Relaxed structures: UBi

In UBi, a fraction x of the U atoms was replaced by Y. Every composition used one cell of 8 atoms with 4 of these sites, and the atoms and the lattice relaxed.

UBi (Fm-3m), spin-polarized, relaxed in PBEsol:
{"group": "Fm-3m", "cell": {"a": 6.242}, "sites": [["Bi", "4b", 0, 0, 0.5], ["U", "4a", 0, 0, 0]]}

UBi (Fm-3m), spin-polarized, relaxed in LDA:
{"group": "Fm-3m", "cell": {"a": 6.187}, "sites": [["Bi", "4b", 0, 0, 0.5], ["U", "4a", 0, 0, 0]]}

UBi (Fm-3m), spin-polarized, relaxed in r2SCAN:
{"group": "Fm-3m", "cell": {"a": 6.514}, "sites": [["Bi", "4b", 0, 0, 0.5], ["U", "4a", 0, 0, 0]]}

UBi (Fm-3m), spin-polarized, relaxed in HSE06:
{"group": "Fm-3m", "cell": {"a": 6.518}, "sites": [["Bi", "4b", 0, 0, 0.5], ["U", "4a", 0, 0, 0]]}

YU3Bi4 (Pm-3m), spin-polarized, relaxed in LDA:
{"group": "Pm-3m", "cell": {"a": 6.181}, "sites": [["Bi", "1b", 0.5, 0.5, 0.5], ["Bi", "3d", 0, 0, 0.5], ["U", "3c", 0, 0.5, 0.5], ["Y", "1a", 0, 0, 0]]}

YU3Bi4 (Pm-3m), spin-polarized, relaxed in r2SCAN:
{"group": "Pm-3m", "cell": {"a": 6.465}, "sites": [["Bi", "1b", 0.5, 0.5, 0.5], ["Bi", "3d", 0, 0, 0.5], ["U", "3c", 0, 0.5, 0.5], ["Y", "1a", 0, 0, 0]]}

YU3Bi4 (Pm-3m), spin-polarized, relaxed in HSE06:
{"group": "Pm-3m", "cell": {"a": 6.47}, "sites": [["Bi", "1b", 0.5, 0.5, 0.5], ["Bi", "3d", 0, 0, 0.5], ["U", "3c", 0, 0.5, 0.5], ["Y", "1a", 0, 0, 0]]}

YUBi2 (P4/mmm), spin-polarized, relaxed in LDA:
{"group": "P4/mmm", "cell": {"a": 4.372, "c": 6.166}, "sites": [["Bi", "1b", 0, 0, 0.5], ["Bi", "1c", 0.5, 0.5, 0], ["U", "1d", 0.5, 0.5, 0.5], ["Y", "1a", 0, 0, 0]]}

YUBi2 (P4/mmm), spin-polarized, relaxed in r2SCAN:
{"group": "P4/mmm", "cell": {"a": 4.539, "c": 6.409}, "sites": [["Bi", "1b", 0, 0, 0.5], ["Bi", "1c", 0.5, 0.5, 0], ["U", "1d", 0.5, 0.5, 0.5], ["Y", "1a", 0, 0, 0]]}

YUBi2 (P4/mmm), spin-polarized, relaxed in HSE06:
{"group": "P4/mmm", "cell": {"a": 4.48, "c": 6.372}, "sites": [["Bi", "1b", 0, 0, 0.5], ["Bi", "1c", 0.5, 0.5, 0], ["U", "1d", 0.5, 0.5, 0.5], ["Y", "1a", 0, 0, 0]]}

Y3UBi4 (Pm-3m), spin-polarized, relaxed in LDA:
{"group": "Pm-3m", "cell": {"a": 6.179}, "sites": [["Bi", "1a", 0, 0, 0], ["Bi", "3c", 0, 0.5, 0.5], ["U", "1b", 0.5, 0.5, 0.5], ["Y", "3d", 0, 0, 0.5]]}

Y3UBi4 (Pm-3m), spin-polarized, relaxed in r2SCAN:
{"group": "Pm-3m", "cell": {"a": 6.37}, "sites": [["Bi", "1a", 0, 0, 0], ["Bi", "3c", 0, 0.5, 0.5], ["U", "1b", 0.5, 0.5, 0.5], ["Y", "3d", 0, 0, 0.5]]}

Y3UBi4 (Pm-3m), spin-polarized, relaxed in HSE06:
{"group": "Pm-3m", "cell": {"a": 6.365}, "sites": [["Bi", "1a", 0, 0, 0], ["Bi", "3c", 0, 0.5, 0.5], ["U", "1b", 0.5, 0.5, 0.5], ["Y", "3d", 0, 0, 0.5]]}

YBi (Fm-3m), relaxed in HSE06:
{"group": "Fm-3m", "cell": {"a": 6.303}, "sites": [["Bi", "4b", 0, 0, 0.5], ["Y", "4a", 0, 0, 0]]}
